Crystal record: GaB4AsP3Sb (P1)

This crystal was built from GaB4P4Sb (I-4; itself made from BP by substitution) by replacing 25% of the P by As in an ordered pattern.

How was it computed?
Structure relaxed by HSE06 in the program VASP. Relaxed separately: r2SCAN (VASP) and the machine-learned potential PET-OMAD-S.

Computing times, on virtual CPUs of a shared Intel Xeon server
Method | k-points | One run
HSE06 (VASP) | 3×3×3 | not given
r2SCAN (VASP) | 6×6×6 | not given
GLLB-SC (GPAW) | 6×6×6 | 3.3 min on 4 CPUs
PET-OMAD-S | n/a | under 1 s on 1 CPU
One run is the wall time to compute the 10-atom cell from scratch, at fixed geometry with those k-points, plus any analysis of its bands, orbitals and charges, which differs between methods. Semilocal runs correct the energies, forces and stresses of HSE06 (VASP) for a coarse k-mesh, and a single run's time leaves them out.

Spin-orbit coupling is left out of the properties listed below, though the crystal holds Sb. The formation energy's elemental references include orthorhombic P. The HSE06 k-mesh is coarse, which can put its gap about 0.05 eV off.

Where are the atoms?
data_GaB4AsP3Sb
_symmetry_space_group_name_H-M 'P1'
_symmetry_Int_Tables_number 1
_cell_length_a 4.912
_cell_length_b 5.961
_cell_length_c 5.973
_cell_angle_alpha 80.6
_cell_angle_beta 65.92
_cell_angle_gamma 65.92
loop_
_atom_site_label
_atom_site_fract_x
_atom_site_fract_y
_atom_site_fract_z
B1 0.0613 0.5986 0.1931
B2 0.7415 0.1817 0.3982
B3 0.3172 0.8225 0.5904
B4 0.8757 0.3894 0.8164
As1 0.4262 0.6772 0.8989
P1 0.0008 0.3212 0.1054
P2 0.6726 0.8983 0.3254
P3 0.8987 0.1034 0.6719
Ga1 0.5049 0.0095 0.0012
Sb1 0.251 0.4982 0.4991

Ga has 1 As at 2.38 and 3 P at 2.30 to 2.31 Å.

What does the calculation predict?
Property | HSE06 | r2SCAN | PET-OMAD-S
Band gap (eV) | 1.62 | 1.17 | n/a
Formation energy (eV/atom) | −0.177 | −0.178 | −0.131
Volume per atom (Å³) | 14.58 | 14.70 | 14.49
Bulk modulus (GPa) | n/a | n/a | 127
Harmonic-mean hole mass (m_e) | 0.31 | 0.30 | n/a

In HSE06 the gap is indirect.

What is known of its stability?
At 0 K, PET-OMAD-S finds no imaginary vibration in a supercell of 80 atoms.